Relaxed structures: K4CdP2

In K4CdP2, a fraction x of the P atoms was replaced by As. Every composition used one cell of 7 atoms with 2 of these sites, and the atoms and the lattice relaxed.

K4CdP2 (R-3m), relaxed in r2SCAN+D3(BJ)-ATM:
{"group": "R-3m", "cell": {"a": 5.636, "c": 26.935}, "sites": [["Cd", "3b", 0, 0, 0.5], ["K", "6c", 0, 0, 0.1072], ["K", "6c", 0, 0, 0.2921], ["P", "6c", 0, 0, 0.4113]]}

K4CdAsP (R3m), relaxed in r2SCAN+D3(BJ)-ATM:
{"group": "R3m", "cell": {"a": 5.687, "c": 27.299}, "sites": [["As", "3a", 0, 0, 0.4106], ["Cd", "3a", 0, 0, 0.5013], ["K", "3a", 0, 0, 0.109], ["K", "3a", 0, 0, 0.2907], ["K", "3a", 0, 0, 0.7065], ["K", "3a", 0, 0, 0.8931], ["P", "3a", 0, 0, 0.5888]]}
